Relaxed structures: TiCr2Mn

In TiCr2Mn, one Cr atom in 16 (next to 4 Cr and 4 Ti) was replaced by V or Sn. All runs used one cell of 32 atoms, in which the atoms and the lattice relaxed.

TiCr2Mn (F-43m), relaxed in HSE06:
{"group": "F-43m", "cell": {"a": 5.743}, "sites": [["Cr", "4b", 0, 0, 0.5], ["Cr", "4d", 0.25, 0.25, 0.75], ["Mn", "4c", 0.25, 0.25, 0.25], ["Ti", "4a", 0, 0, 0]]}

TiCr2Mn (F-43m), relaxed in HSE03:
{"group": "F-43m", "cell": {"a": 5.747}, "sites": [["Cr", "4b", 0, 0, 0.5], ["Cr", "4d", 0.25, 0.25, 0.75], ["Mn", "4c", 0.25, 0.25, 0.25], ["Ti", "4a", 0, 0, 0]]}

V substituting for Cr (next to 4 Cr and 4 Ti) in TiCr2Mn (F-43m), 1 in 16, relaxed in r2SCAN:
{"group": "F-43m", "cell": {"a": 11.568}, "sites": [["Cr", "4c", 0.25, 0.25, 0.25], ["Cr", "16e", 0.1239, 0.1239, 0.8761], ["Cr", "16e", 0.1254, 0.1254, 0.3746], ["Cr", "24f", 0, 0, 0.2499], ["Mn", "4a", 0, 0, 0], ["Mn", "4b", 0, 0, 0.5], ["Mn", "24g", 0.0003, 0.25, 0.75], ["Ti", "16e", 0.1237, 0.1237, 0.6237], ["Ti", "16e", 0.1252, 0.1252, 0.1252], ["V", "4d", 0.25, 0.25, 0.75]]}

V substituting for Cr (next to 4 Cr and 4 Ti) in TiCr2Mn (F-43m), 1 in 16, relaxed in PBEsol:
{"group": "F-43m", "cell": {"a": 11.495}, "sites": [["Cr", "4c", 0.25, 0.25, 0.25], ["Cr", "16e", 0.1241, 0.1241, 0.8759], ["Cr", "16e", 0.1254, 0.1254, 0.3746], ["Cr", "24f", 0, 0, 0.25], ["Mn", "4a", 0, 0, 0], ["Mn", "4b", 0, 0, 0.5], ["Mn", "24g", 0, 0.25, 0.75], ["Ti", "16e", 0.1239, 0.1239, 0.6239], ["Ti", "16e", 0.1252, 0.1252, 0.1252], ["V", "4d", 0.25, 0.25, 0.75]]}

V substituting for Cr (next to 4 Cr and 4 Ti) in TiCr2Mn (F-43m), 1 in 16, relaxed in HSE06:
{"group": "F-43m", "cell": {"a": 11.507}, "sites": [["Cr", "4c", 0.25, 0.25, 0.25], ["Cr", "16e", 0.1234, 0.1234, 0.8766], ["Cr", "16e", 0.1256, 0.1256, 0.3744], ["Cr", "24f", 0, 0, 0.2496], ["Mn", "4a", 0, 0, 0], ["Mn", "4b", 0, 0, 0.5], ["Mn", "24g", 0.001, 0.25, 0.75], ["Ti", "16e", 0.123, 0.123, 0.623], ["Ti", "16e", 0.1254, 0.1254, 0.1254], ["V", "4d", 0.25, 0.25, 0.75]]}

V substituting for Cr (next to 4 Cr and 4 Ti) in TiCr2Mn (F-43m), 1 in 16, relaxed in HSE03:
{"group": "F-43m", "cell": {"a": 11.514}, "sites": [["Cr", "4c", 0.25, 0.25, 0.25], ["Cr", "16e", 0.1236, 0.1236, 0.8764], ["Cr", "16e", 0.1256, 0.1256, 0.3744], ["Cr", "24f", 0, 0, 0.2497], ["Mn", "4a", 0, 0, 0], ["Mn", "4b", 0, 0, 0.5], ["Mn", "24g", 0.0008, 0.25, 0.75], ["Ti", "16e", 0.1232, 0.1232, 0.6232], ["Ti", "16e", 0.1253, 0.1253, 0.1253], ["V", "4d", 0.25, 0.25, 0.75]]}

Sn substituting for Cr (next to 4 Cr and 4 Ti) in TiCr2Mn (F-43m), 1 in 16, relaxed in r2SCAN:
{"group": "F-43m", "cell": {"a": 11.649}, "sites": [["Cr", "4c", 0.25, 0.25, 0.25], ["Cr", "16e", 0.119, 0.119, 0.881], ["Cr", "16e", 0.1261, 0.1261, 0.3739], ["Cr", "24f", 0, 0, 0.249], ["Mn", "4a", 0, 0, 0], ["Mn", "4b", 0, 0, 0.5], ["Mn", "24g", 0.0003, 0.25, 0.25], ["Sn", "4d", 0.25, 0.25, 0.75], ["Ti", "16e", 0.1195, 0.1195, 0.6195], ["Ti", "16e", 0.1266, 0.1266, 0.1266]]}

Sn substituting for Cr (next to 4 Cr and 4 Ti) in TiCr2Mn (F-43m), 1 in 16, relaxed in PBEsol:
{"group": "F-43m", "cell": {"a": 11.576}, "sites": [["Cr", "4c", 0.25, 0.25, 0.25], ["Cr", "16e", 0.1192, 0.1192, 0.8808], ["Cr", "16e", 0.1261, 0.1261, 0.3739], ["Cr", "24f", 0, 0, 0.2491], ["Mn", "4a", 0, 0, 0], ["Mn", "4b", 0, 0, 0.5], ["Mn", "24g", 0.0008, 0.25, 0.25], ["Sn", "4d", 0.25, 0.25, 0.75], ["Ti", "16e", 0.1195, 0.1195, 0.6195], ["Ti", "16e", 0.1265, 0.1265, 0.1265]]}

Sn substituting for Cr (next to 4 Cr and 4 Ti) in TiCr2Mn (F-43m), 1 in 16, relaxed in HSE06:
{"group": "F-43m", "cell": {"a": 11.602}, "sites": [["Cr", "4c", 0.25, 0.25, 0.25], ["Cr", "16e", 0.1168, 0.1168, 0.8832], ["Cr", "16e", 0.1268, 0.1268, 0.3732], ["Cr", "24f", 0, 0, 0.2474], ["Mn", "4a", 0, 0, 0], ["Mn", "4b", 0, 0, 0.5], ["Mn", "24g", 0.0003, 0.25, 0.25], ["Sn", "4d", 0.25, 0.25, 0.75], ["Ti", "16e", 0.1182, 0.1182, 0.6182], ["Ti", "16e", 0.1275, 0.1275, 0.1275]]}

Sn substituting for Cr (next to 4 Cr and 4 Ti) in TiCr2Mn (F-43m), 1 in 16, relaxed in HSE03:
{"group": "F-43m", "cell": {"a": 11.607}, "sites": [["Cr", "4c", 0.25, 0.25, 0.25], ["Cr", "16e", 0.117, 0.117, 0.883], ["Cr", "16e", 0.1267, 0.1267, 0.3733], ["Cr", "24f", 0, 0, 0.2476], ["Mn", "4a", 0, 0, 0], ["Mn", "4b", 0, 0, 0.5], ["Mn", "24g", 0.0003, 0.25, 0.25], ["Sn", "4d", 0.25, 0.25, 0.75], ["Ti", "16e", 0.1183, 0.1183, 0.6183], ["Ti", "16e", 0.1274, 0.1274, 0.1274]]}
